Relaxed structures: PdCu8

A uniaxial stress strained PdCu8 along [001]. Positive strain is tensile. The atoms and the rest of the lattice relaxed, so that the only stress is the imposed one.

PdCu8 (I4/mmm), relaxed in r2SCAN (VASP):
{"group": "I4/mmm", "cell": {"a": 7.679, "c": 3.633}, "sites": [["Cu", "8h", 0.1706, 0.1706, 0.5], ["Cu", "8i", 0, 0.3371, 0], ["Pd", "2a", 0, 0, 0]]}

PdCu8 (I4/mmm), relaxed in PBEsol (VASP):
{"group": "I4/mmm", "cell": {"a": 7.647, "c": 3.615}, "sites": [["Cu", "8h", 0.1704, 0.1704, 0.5], ["Cu", "8i", 0, 0.3368, 0], ["Pd", "2a", 0, 0, 0]]}

PdCu8 (I4/mmm), -1.2% uniaxial strain along [001], relaxed in r2SCAN (VASP):
{"group": "I4/mmm", "cell": {"a": 7.721, "c": 3.589}, "sites": [["Cu", "8h", 0.1708, 0.1708, 0.5], ["Cu", "8i", 0, 0.3368, 0], ["Pd", "2a", 0, 0, 0]]}

PdCu8 (I4/mmm), -1.2% uniaxial strain along [001], relaxed in PBEsol (VASP):
{"group": "I4/mmm", "cell": {"a": 7.687, "c": 3.571}, "sites": [["Cu", "8h", 0.1705, 0.1705, 0.5], ["Cu", "8i", 0, 0.3365, 0], ["Pd", "2a", 0, 0, 0]]}

PdCu8 (I4/mmm), +1.2% uniaxial strain along [001], relaxed in r2SCAN (VASP):
{"group": "I4/mmm", "cell": {"a": 7.642, "c": 3.677}, "sites": [["Cu", "8h", 0.1705, 0.1705, 0.5], ["Cu", "8i", 0, 0.3374, 0], ["Pd", "2a", 0, 0, 0]]}

PdCu8 (I4/mmm), +1.2% uniaxial strain along [001], relaxed in PBEsol (VASP):
{"group": "I4/mmm", "cell": {"a": 7.61, "c": 3.658}, "sites": [["Cu", "8h", 0.1702, 0.1702, 0.5], ["Cu", "8i", 0, 0.3371, 0], ["Pd", "2a", 0, 0, 0]]}

PdCu8 (I4/mmm), +2.4% uniaxial strain along [001], relaxed in r2SCAN (VASP):
{"group": "I4/mmm", "cell": {"a": 7.608, "c": 3.72}, "sites": [["Cu", "8h", 0.1703, 0.1703, 0.5], ["Cu", "8i", 0, 0.3376, 0], ["Pd", "2a", 0, 0, 0]]}

PdCu8 (I4/mmm), +2.4% uniaxial strain along [001], relaxed in PBEsol (VASP):
{"group": "I4/mmm", "cell": {"a": 7.576, "c": 3.701}, "sites": [["Cu", "8h", 0.1701, 0.1701, 0.5], ["Cu", "8i", 0, 0.3373, 0], ["Pd", "2a", 0, 0, 0]]}

PdCu8 (I4/mmm), +2.4% uniaxial strain along [001], other dimensions held, relaxed in r2SCAN (VASP):
{"group": "I4/mmm", "cell": {"a": 7.679, "c": 3.72}, "sites": [["Cu", "8h", 0.1703, 0.1703, 0.5], ["Cu", "8i", 0, 0.3374, 0], ["Pd", "2a", 0, 0, 0]]}

PdCu8 (I4/mmm), +2.4% uniaxial strain along [001], other dimensions held, relaxed in PBEsol (VASP):
{"group": "I4/mmm", "cell": {"a": 7.647, "c": 3.701}, "sites": [["Cu", "8h", 0.1701, 0.1701, 0.5], ["Cu", "8i", 0, 0.3371, 0], ["Pd", "2a", 0, 0, 0]]}
